Relaxed structures: OF2

Hydrostatic pressure was applied to OF2. The atoms and the lattice relaxed at each pressure.

OF2 (I41/amd), relaxed in HSE06+D3 (VASP) (doubtful: two programs disagree under rVV10):
{"group": "I4_1/amd", "origin": 2, "cell": {"a": 7.291, "c": 7.798}, "sites": [["F", "16h", 0, 0.0996, 0.1876], ["O", "8e", 0, 0.25, 0.0776]]}

OF2 (I41/amd), relaxed in PBEsol+D3 (SIESTA):
{"group": "I4_1/amd", "origin": 2, "cell": {"a": 6.778, "c": 7.476}, "sites": [["F", "16h", 0, 0.0829, 0.1969], ["O", "8e", 0, 0.25, 0.0809]]}

OF2 (I41/amd), at 0.5 GPa, relaxed in HSE06+D3 (VASP):
{"group": "I4_1/amd", "origin": 2, "cell": {"a": 7.124, "c": 7.571}, "sites": [["F", "16h", 0, 0.0961, 0.1902], ["O", "8e", 0, 0.25, 0.077]]}

OF2 (I41/amd), at 0.5 GPa, relaxed in rVV10 (our DFT code):
{"group": "I4_1/amd", "origin": 2, "cell": {"a": 6.9, "c": 7.472}, "sites": [["F", "16h", 0, 0.0845, 0.1937], ["O", "8e", 0, 0.25, 0.0763]]}

OF2 (I41/amd), at 0.5 GPa, relaxed in r2SCAN+D3(BJ) (our DFT code):
{"group": "I4_1/amd", "origin": 2, "cell": {"a": 7.025, "c": 7.424}, "sites": [["F", "16h", 0, 0.0925, 0.188], ["O", "8e", 0, 0.25, 0.072]]}

OF2 (I41/amd), at 0.5 GPa, relaxed in PBEsol+D3 (SIESTA):
{"group": "I4_1/amd", "origin": 2, "cell": {"a": 6.709, "c": 7.349}, "sites": [["F", "16h", 0, 0.0809, 0.1982], ["O", "8e", 0, 0.25, 0.0804]]}

OF2 (I41/amd), at 1 GPa, relaxed in HSE06+D3 (VASP):
{"group": "I4_1/amd", "origin": 2, "cell": {"a": 7.011, "c": 7.401}, "sites": [["F", "16h", 0, 0.0937, 0.1933], ["O", "8e", 0, 0.25, 0.0776]]}

OF2 (I41/amd), at 1 GPa, relaxed in rVV10 (our DFT code):
{"group": "I4_1/amd", "origin": 2, "cell": {"a": 6.837, "c": 7.309}, "sites": [["F", "16h", 0, 0.0828, 0.1958], ["O", "8e", 0, 0.25, 0.0759]]}

OF2 (I41/amd), at 1 GPa, relaxed in r2SCAN+D3(BJ) (our DFT code):
{"group": "I4_1/amd", "origin": 2, "cell": {"a": 6.932, "c": 7.268}, "sites": [["F", "16h", 0, 0.0904, 0.1906], ["O", "8e", 0, 0.25, 0.0722]]}

OF2 (I41/amd), at 1 GPa, relaxed in PBEsol+D3 (SIESTA):
{"group": "I4_1/amd", "origin": 2, "cell": {"a": 6.644, "c": 7.223}, "sites": [["F", "16h", 0, 0.079, 0.1999], ["O", "8e", 0, 0.25, 0.0802]]}

OF2 (I41/amd), at 2 GPa, relaxed in HSE06+D3 (VASP) (doubtful: two programs disagree under rVV10):
{"group": "I4_1/amd", "origin": 2, "cell": {"a": 6.878, "c": 7.189}, "sites": [["F", "16h", 0, 0.0907, 0.1952], ["O", "8e", 0, 0.25, 0.0764]]}

OF2 (I41/amd), at 2 GPa, relaxed in rVV10 (our DFT code) (doubtful: two programs disagree under rVV10):
{"group": "I4_1/amd", "origin": 2, "cell": {"a": 6.748, "c": 7.085}, "sites": [["F", "16h", 0, 0.0803, 0.1987], ["O", "8e", 0, 0.25, 0.0754]]}

OF2 (I41/amd), at 2 GPa, relaxed in r2SCAN+D3(BJ) (our DFT code) (doubtful: two programs disagree under rVV10):
{"group": "I4_1/amd", "origin": 2, "cell": {"a": 6.81, "c": 7.053}, "sites": [["F", "16h", 0, 0.0874, 0.1939], ["O", "8e", 0, 0.25, 0.0722]]}

OF2 (I41/amd), at 2 GPa, relaxed in PBEsol+D3 (SIESTA):
{"group": "I4_1/amd", "origin": 2, "cell": {"a": 6.579, "c": 7.023}, "sites": [["F", "16h", 0, 0.077, 0.2011], ["O", "8e", 0, 0.25, 0.0783]]}
